Relaxed structures: Sr

In pure Sr, a fraction x of the Sr atoms was replaced by Li. Every composition used one cell of 8 atoms, and the atoms and the lattice relaxed.

Sr3Li (Pm-3m), relaxed in PBEsol (VASP):
{"group": "Pm-3m", "cell": {"a": 5.653}, "sites": [["Li", "1a", 0, 0, 0], ["Sr", "3c", 0, 0.5, 0.5]]}

Sr3Li (Pm-3m), relaxed in LDA (ABINIT):
{"group": "Pm-3m", "cell": {"a": 5.536}, "sites": [["Li", "1a", 0, 0, 0], ["Sr", "3c", 0, 0.5, 0.5]]}

SrLi (P4/mmm), relaxed in PBEsol (VASP):
{"group": "P4/mmm", "cell": {"a": 4.188, "c": 4.19}, "sites": [["Li", "1a", 0, 0, 0], ["Sr", "1d", 0.5, 0.5, 0.5]]}

SrLi (started in P4/mmm), relaxed in LDA (ABINIT):
{"group": "Pm-3m", "cell": {"a": 4.105}, "sites": [["Li", "1a", 0, 0, 0], ["Sr", "1b", 0.5, 0.5, 0.5]]}

SrLi3 (Pm-3m), relaxed in PBEsol (VASP):
{"group": "Pm-3m", "cell": {"a": 4.972}, "sites": [["Li", "3c", 0, 0.5, 0.5], ["Sr", "1a", 0, 0, 0]]}

SrLi3 (Pm-3m), relaxed in LDA (ABINIT):
{"group": "Pm-3m", "cell": {"a": 4.885}, "sites": [["Li", "3c", 0, 0.5, 0.5], ["Sr", "1a", 0, 0, 0]]}

Li (Fm-3m), relaxed in LDA (ABINIT):
{"group": "Fm-3m", "cell": {"a": 4.235}, "sites": [["Li", "4a", 0, 0, 0]]}
